Crystal record: NbMo5 (C2/m)

This crystal was built from TaW5 (C2/m) by replacing Ta by Nb, then replacing W by Mo.

Method
r2SCAN: meta-GGA DFT (our DFT code), gave the structure
HSE06: hybrid DFT (our DFT code), relaxed for itself
PBEsol: plane-wave DFT (our DFT code), relaxed for itself
PET-OMat-S: machine-learned potential, relaxed for itself

Computing times, on virtual CPUs of a shared AMD EPYC server
Method | k-points | One run
r2SCAN (our DFT code) | 12×12×6 | 76 s on 1 CPU
r2SCAN (GPAW) | 12×12×6 | not given
PBEsol (our DFT code) | 12×12×6 | 48 s on 1 CPU
r2SCAN+SOC (our DFT code) | 12×12×6 | 1.7 min on 2 CPUs
HSE06 (our DFT code) | 11×11×6 | 40 s on 8 CPUs
PET-OMat-S | n/a | under 1 s on 1 CPU
PBEsol+DMFT (w2dynamics) | 12×12×6 | not given
One run is the wall time to compute the 6-atom cell from scratch, at fixed geometry with those k-points, plus any analysis of its bands, orbitals and charges, which differs between methods. DMFT's k-points and times are for primitive cells, which can have fewer atoms, and one run covers its bands and all the iterations of its loop.

HSE06 tends to make a metal's bands too wide and its moments too large, so a GGA is often nearer to measurement. The density of states is a broadened average over interpolated bands, and can be 20% or more from the value at the Fermi level itself.

Structure
data_NbMo5
_symmetry_space_group_name_H-M 'C2/m'
_symmetry_Int_Tables_number 12
_cell_length_a 10.036
_cell_length_b 3.173
_cell_length_c 6.351
_cell_angle_alpha 90
_cell_angle_beta 108.43
_cell_angle_gamma 90
loop_
_atom_site_label
_atom_site_fract_x
_atom_site_fract_y
_atom_site_fract_z
Nb1 0 0 0
Mo1 0 0 0.5
Mo2 0.3325 0 0.169
Mo3 0.3307 0 0.6628

Properties
Formation energy (eV/atom): r2SCAN gives −0.065, HSE06 gives −0.068, PBEsol gives −0.063, PET-OMat-S gives −0.052
Volume per atom (Å³): r2SCAN gives 15.99, HSE06 gives 15.76, PBEsol gives 15.65, PET-OMat-S gives 16.17
Bulk modulus (GPa): PBEsol gives 264, PET-OMat-S gives 235
Density of states within 0.4 eV of E_F (states/eV per atom): r2SCAN gives 0.52, HSE06 gives 0.42, PBEsol gives 0.56
Shear modulus (GPa): PBEsol gives 119, PET-OMat-S gives 99
Debye temperature from elasticity (K): PBEsol gives 455, PET-OMat-S gives 419

It has no band gap in r2SCAN, and the states at the Fermi level are mainly Mo d. It has none in HSE06 either. Dynamical mean-field theory (PBEsol+DMFT in w2dynamics; U = 3.2 eV and J = 0.53 eV on Mo d; U = 3 eV and J = 0.48 eV on Nb d) describes the paramagnet at 600 K. Such results depend on U and J. The paramagnet is a Fermi liquid. It has a mass enhancement of 1.1 and no large unscreened d moment.

Stability
At 0 K, PBEsol finds no imaginary vibration at the zone centre.